Relaxed structures: MgSiO3

In MgSiO3, one Si atom in 12 was replaced by Cr or Sn. All runs used one cell of 60 atoms, in which the atoms and the lattice relaxed.

Cr substituting for Si in MgSiO3 (Cmcm), 1 in 12, spin-polarized, relaxed in HSE06:
{"group": "C2/m", "cell": {"a": 16.112, "b": 8.077, "c": 9.1, "beta": 124.1}, "sites": [["Cr", "2a", 0, 0, 0], ["Mg", "4i", 0.1243, 0.5, 0.3627], ["Mg", "4i", 0.1271, 0, 0.866], ["Mg", "8j", 0.1243, 0.3335, 0.8635], ["Mg", "8j", 0.1263, 0.1679, 0.368], ["O", "4i", 0.0278, 0.5, 0.9027], ["O", "4i", 0.0279, 0, 0.4017], ["O", "4i", 0.1242, 0.5, 0.6971], ["O", "4i", 0.1293, 0, 0.2058], ["O", "4i", 0.2224, 0, 0.5971], ["O", "4i", 0.2226, 0.5, 0.0968], ["O", "8j", 0.0282, 0.3338, 0.4033], ["O", "8j", 0.0297, 0.1783, 0.9002], ["O", "8j", 0.1248, 0.1665, 0.6974], ["O", "8j", 0.1257, 0.333, 0.1989], ["O", "8j", 0.2211, 0.3326, 0.5952], ["O", "8j", 0.2232, 0.1658, 0.0985], ["Si", "2d", 0, 0.5, 0.5], ["Si", "4g", 0, 0.3356, 0], ["Si", "4h", 0, 0.1668, 0.5], ["Si", "4i", 0.2475, 0.5, 0.747], ["Si", "8j", 0.25, 0.1667, 0.7499]]}

Cr substituting for Si in MgSiO3 (Cmcm), 1 in 12, spin-polarized, relaxed in PBEsol:
{"group": "C2/m", "cell": {"a": 16.161, "b": 8.114, "c": 9.124, "beta": 124.09}, "sites": [["Cr", "2a", 0, 0, 0], ["Mg", "4i", 0.1242, 0.5, 0.3631], ["Mg", "4i", 0.1253, 0, 0.8657], ["Mg", "8j", 0.1247, 0.3336, 0.8645], ["Mg", "8j", 0.1262, 0.1677, 0.3679], ["O", "4i", 0.0277, 0.5, 0.9018], ["O", "4i", 0.0278, 0, 0.4007], ["O", "4i", 0.1242, 0.5, 0.6974], ["O", "4i", 0.1296, 0, 0.2057], ["O", "4i", 0.2225, 0, 0.5964], ["O", "4i", 0.2226, 0.5, 0.0961], ["O", "8j", 0.0282, 0.3339, 0.4024], ["O", "8j", 0.0296, 0.1785, 0.8995], ["O", "8j", 0.1247, 0.1664, 0.6975], ["O", "8j", 0.1256, 0.3328, 0.199], ["O", "8j", 0.2211, 0.3325, 0.5944], ["O", "8j", 0.2232, 0.166, 0.0975], ["Si", "2d", 0, 0.5, 0.5], ["Si", "4g", 0, 0.3354, 0], ["Si", "4h", 0, 0.167, 0.5], ["Si", "4i", 0.2475, 0.5, 0.7472], ["Si", "8j", 0.2498, 0.1666, 0.7499]]}

Cr substituting for Si in MgSiO3 (Cmcm), 1 in 12, spin-polarized, relaxed in r2SCAN:
{"group": "C2/m", "cell": {"a": 16.135, "b": 8.094, "c": 9.108, "beta": 124.07}, "sites": [["Cr", "2a", 0, 0, 0], ["Mg", "4i", 0.1241, 0.5, 0.363], ["Mg", "4i", 0.1262, 0, 0.866], ["Mg", "8j", 0.1246, 0.3336, 0.8643], ["Mg", "8j", 0.1263, 0.1678, 0.3684], ["O", "4i", 0.0278, 0.5, 0.9025], ["O", "4i", 0.0279, 0, 0.4014], ["O", "4i", 0.1242, 0.5, 0.6974], ["O", "4i", 0.13, 0, 0.2069], ["O", "4i", 0.2224, 0, 0.5969], ["O", "4i", 0.2225, 0.5, 0.0965], ["O", "8j", 0.0283, 0.3339, 0.4031], ["O", "8j", 0.0299, 0.1791, 0.8998], ["O", "8j", 0.1247, 0.1664, 0.6976], ["O", "8j", 0.1257, 0.3328, 0.1992], ["O", "8j", 0.2209, 0.3324, 0.5947], ["O", "8j", 0.2232, 0.1659, 0.0982], ["Si", "2d", 0, 0.5, 0.5], ["Si", "4g", 0, 0.3355, 0], ["Si", "4h", 0, 0.1669, 0.5], ["Si", "4i", 0.2473, 0.5, 0.7469], ["Si", "8j", 0.2499, 0.1666, 0.7498]]}

Cr substituting for Si in MgSiO3 (Cmcm), 1 in 12, spin-polarized, relaxed in r2SCAN+rVV10:
{"group": "C2/m", "cell": {"a": 16.101, "b": 8.081, "c": 9.083, "beta": 124.06}, "sites": [["Cr", "2a", 0, 0, 0], ["Mg", "4i", 0.1242, 0.5, 0.3634], ["Mg", "4i", 0.1259, 0, 0.8662], ["Mg", "8j", 0.1247, 0.3337, 0.8648], ["Mg", "8j", 0.1262, 0.1678, 0.3685], ["O", "4i", 0.0278, 0.5, 0.9022], ["O", "4i", 0.028, 0, 0.4011], ["O", "4i", 0.1242, 0.5, 0.6974], ["O", "4i", 0.13, 0, 0.2069], ["O", "4i", 0.2223, 0, 0.5965], ["O", "4i", 0.2224, 0.5, 0.096], ["O", "8j", 0.0284, 0.3339, 0.4028], ["O", "8j", 0.0299, 0.1789, 0.8994], ["O", "8j", 0.1247, 0.1664, 0.6977], ["O", "8j", 0.1257, 0.3328, 0.1991], ["O", "8j", 0.2208, 0.3324, 0.5942], ["O", "8j", 0.2231, 0.1659, 0.0977], ["Si", "2d", 0, 0.5, 0.5], ["Si", "4g", 0, 0.3355, 0], ["Si", "4h", 0, 0.167, 0.5], ["Si", "4i", 0.2474, 0.5, 0.7469], ["Si", "8j", 0.2499, 0.1666, 0.7498]]}

Sn substituting for Si in MgSiO3 (Cmcm), 1 in 12, relaxed in HSE06:
{"group": "C2/m", "cell": {"a": 16.185, "b": 8.137, "c": 9.156, "beta": 123.91}, "sites": [["Mg", "4i", 0.1227, 0.5, 0.3589], ["Mg", "4i", 0.1381, 0, 0.8713], ["Mg", "8j", 0.1222, 0.3337, 0.8583], ["Mg", "8j", 0.1289, 0.17, 0.3743], ["O", "4i", 0.0272, 0.5, 0.903], ["O", "4i", 0.0282, 0, 0.4032], ["O", "4i", 0.1236, 0.5, 0.6952], ["O", "4i", 0.136, 0, 0.2238], ["O", "4i", 0.2222, 0.5, 0.0963], ["O", "4i", 0.2236, 0, 0.6001], ["O", "8j", 0.0279, 0.3343, 0.4042], ["O", "8j", 0.0306, 0.1892, 0.896], ["O", "8j", 0.1252, 0.1662, 0.6975], ["O", "8j", 0.126, 0.3328, 0.199], ["O", "8j", 0.219, 0.33, 0.5925], ["O", "8j", 0.2243, 0.1639, 0.1021], ["Si", "2d", 0, 0.5, 0.5], ["Si", "4g", 0, 0.3394, 0], ["Si", "4h", 0, 0.1659, 0.5], ["Si", "4i", 0.2454, 0.5, 0.7414], ["Si", "8j", 0.2495, 0.3328, 0.2502], ["Sn", "2a", 0, 0, 0]]}

Sn substituting for Si in MgSiO3 (Cmcm), 1 in 12, relaxed in PBEsol:
{"group": "C2/m", "cell": {"a": 16.241, "b": 8.176, "c": 9.182, "beta": 123.96}, "sites": [["Mg", "4i", 0.1228, 0.5, 0.3595], ["Mg", "4i", 0.136, 0, 0.8695], ["Mg", "8j", 0.1234, 0.3339, 0.8601], ["Mg", "8j", 0.1283, 0.1701, 0.3737], ["O", "4i", 0.0271, 0.5, 0.9021], ["O", "4i", 0.0277, 0, 0.4016], ["O", "4i", 0.1238, 0.5, 0.6956], ["O", "4i", 0.1361, 0, 0.2241], ["O", "4i", 0.2223, 0.5, 0.0955], ["O", "4i", 0.2235, 0, 0.5991], ["O", "8j", 0.0278, 0.3345, 0.4033], ["O", "8j", 0.0301, 0.1892, 0.894], ["O", "8j", 0.1252, 0.1664, 0.6974], ["O", "8j", 0.126, 0.3328, 0.1987], ["O", "8j", 0.2191, 0.33, 0.5919], ["O", "8j", 0.2241, 0.1641, 0.1009], ["Si", "2d", 0, 0.5, 0.5], ["Si", "4g", 0, 0.3394, 0], ["Si", "4h", 0, 0.1664, 0.5], ["Si", "4i", 0.2455, 0.5, 0.7416], ["Si", "8j", 0.2495, 0.3329, 0.2503], ["Sn", "2a", 0, 0, 0]]}

Sn substituting for Si in MgSiO3 (Cmcm), 1 in 12, relaxed in r2SCAN:
{"group": "C2/m", "cell": {"a": 16.207, "b": 8.154, "c": 9.162, "beta": 123.91}, "sites": [["Mg", "4i", 0.1228, 0.5, 0.3596], ["Mg", "4i", 0.1371, 0, 0.8707], ["Mg", "8j", 0.1229, 0.3338, 0.8596], ["Mg", "8j", 0.1286, 0.17, 0.3741], ["O", "4i", 0.0273, 0.5, 0.9027], ["O", "4i", 0.0281, 0, 0.4026], ["O", "4i", 0.1237, 0.5, 0.6955], ["O", "4i", 0.136, 0, 0.2239], ["O", "4i", 0.2222, 0.5, 0.0959], ["O", "4i", 0.2234, 0, 0.5996], ["O", "8j", 0.0279, 0.3345, 0.4039], ["O", "8j", 0.0305, 0.1892, 0.8954], ["O", "8j", 0.1252, 0.1663, 0.6976], ["O", "8j", 0.126, 0.3329, 0.1991], ["O", "8j", 0.219, 0.33, 0.5922], ["O", "8j", 0.2241, 0.1641, 0.1015], ["Si", "2d", 0, 0.5, 0.5], ["Si", "4g", 0, 0.3394, 0], ["Si", "4h", 0, 0.1662, 0.5], ["Si", "4i", 0.2455, 0.5, 0.7415], ["Si", "8j", 0.2495, 0.3328, 0.2503], ["Sn", "2a", 0, 0, 0]]}

Sn substituting for Si in MgSiO3 (Cmcm), 1 in 12, relaxed in r2SCAN+rVV10:
{"group": "C2/m", "cell": {"a": 16.17, "b": 8.14, "c": 9.136, "beta": 123.9}, "sites": [["Mg", "4i", 0.1228, 0.5, 0.3602], ["Mg", "4i", 0.136, 0, 0.8702], ["Mg", "8j", 0.1235, 0.334, 0.8608], ["Mg", "8j", 0.1283, 0.17, 0.3742], ["O", "4i", 0.0274, 0.5, 0.9025], ["O", "4i", 0.0281, 0, 0.4021], ["O", "4i", 0.1238, 0.5, 0.6958], ["O", "4i", 0.136, 0, 0.2239], ["O", "4i", 0.2222, 0.5, 0.0955], ["O", "4i", 0.2233, 0, 0.5991], ["O", "8j", 0.028, 0.3345, 0.4037], ["O", "8j", 0.0305, 0.1889, 0.8948], ["O", "8j", 0.1252, 0.1663, 0.6975], ["O", "8j", 0.126, 0.3329, 0.199], ["O", "8j", 0.2189, 0.3301, 0.5918], ["O", "8j", 0.2239, 0.1642, 0.1009], ["Si", "2d", 0, 0.5, 0.5], ["Si", "4g", 0, 0.3394, 0], ["Si", "4h", 0, 0.1664, 0.5], ["Si", "4i", 0.2455, 0.5, 0.7416], ["Si", "8j", 0.2495, 0.3329, 0.2503], ["Sn", "2a", 0, 0, 0]]}
